Relaxed structures: Nb2SC

Films of Nb2SC with (11-20) faces were cut to different thicknesses. Each has the bulk's composition, and bare surfaces. Indices refer to the conventional cell of the ordered crystal (P63/mmc). The in-plane lattice was held at the bulk's, and all atoms relaxed.

The (11-20) surface of Nb2SC (P63/mmc), 4.9 Å film, relaxed in PBEsol (Quantum ESPRESSO):
24
Lattice="11.5646 0 0 0 5.6552 0 0 0 16.268" pbc="T T F"
S 2.891 0.772 6.236
S 8.673 4.883 6.236
C 0 2.828 6.629
C 5.782 2.828 6.629
Nb 6.966 1.075 6.755
Nb 10.381 1.075 6.755
Nb 1.184 4.58 6.755
Nb 4.598 4.58 6.755
C 0 0 8.134
C 5.782 0 8.134
Nb 1.24 1.85 8.134
Nb 4.543 1.85 8.134
S 8.673 1.988 8.134
S 2.891 3.668 8.134
Nb 7.022 3.805 8.134
Nb 10.325 3.805 8.134
Nb 6.966 1.075 9.512
Nb 10.381 1.075 9.512
Nb 1.184 4.58 9.512
Nb 4.598 4.58 9.512
C 0 2.828 9.639
C 5.782 2.828 9.639
S 2.891 0.772 10.032
S 8.673 4.883 10.032

The (11-20) surface of Nb2SC (P63/mmc), 6.5 Å film, relaxed in PBEsol (Quantum ESPRESSO):
32
Lattice="11.5646 0 0 0 5.6552 0 0 0 17.9019" pbc="T T F"
S 2.891 0.785 6.229
S 8.673 4.87 6.229
C 0 2.828 6.591
C 5.782 2.828 6.591
Nb 6.939 1.063 6.76
Nb 10.408 1.063 6.76
Nb 1.157 4.592 6.76
Nb 4.625 4.592 6.76
S 8.673 1.92 8.136
S 2.891 3.735 8.136
C 0 0 8.163
C 5.782 0 8.163
Nb 1.208 1.868 8.168
Nb 4.574 1.868 8.168
Nb 6.99 3.787 8.168
Nb 10.357 3.787 8.168
Nb 6.99 0.959 9.733
Nb 10.357 0.959 9.733
C 0 2.828 9.739
C 5.782 2.828 9.739
Nb 1.208 4.696 9.733
Nb 4.574 4.696 9.733
S 2.891 0.907 9.766
S 8.673 4.748 9.766
Nb 1.157 1.765 11.141
Nb 4.625 1.765 11.141
Nb 6.939 3.891 11.141
Nb 10.408 3.891 11.141
C 0 0 11.31
C 5.782 0 11.31
S 8.673 2.042 11.673
S 2.891 3.613 11.673

The (11-20) surface of Nb2SC (P63/mmc), 8.2 Å film, relaxed in PBEsol (Quantum ESPRESSO):
40
Lattice="11.5646 0 0 0 5.6552 0 0 0 19.5359" pbc="T T F"
S 2.891 0.81 6.274
S 8.673 4.845 6.274
C 0 2.828 6.582
C 5.782 2.828 6.582
Nb 6.933 1.072 6.768
Nb 10.414 1.072 6.768
Nb 1.151 4.583 6.768
Nb 4.632 4.583 6.768
S 8.673 1.912 8.113
S 2.891 3.743 8.113
C 0 0 8.165
C 5.782 0 8.165
Nb 1.178 1.875 8.178
Nb 4.604 1.875 8.178
Nb 6.96 3.78 8.178
Nb 10.386 3.78 8.178
S 2.891 0.889 9.768
Nb 6.942 0.951 9.768
Nb 10.404 0.951 9.768
C 0 2.828 9.768
C 5.782 2.828 9.768
Nb 1.16 4.704 9.768
Nb 4.622 4.704 9.768
S 8.673 4.766 9.768
C 0 0 11.371
C 5.782 0 11.371
Nb 1.178 1.875 11.358
Nb 4.604 1.875 11.358
S 8.673 1.912 11.423
S 2.891 3.743 11.423
Nb 6.96 3.78 11.358
Nb 10.386 3.78 11.358
Nb 6.933 1.072 12.768
Nb 10.414 1.072 12.768
Nb 1.151 4.583 12.768
Nb 4.632 4.583 12.768
C 0 2.828 12.954
C 5.782 2.828 12.954
S 2.891 0.81 13.262
S 8.673 4.845 13.262
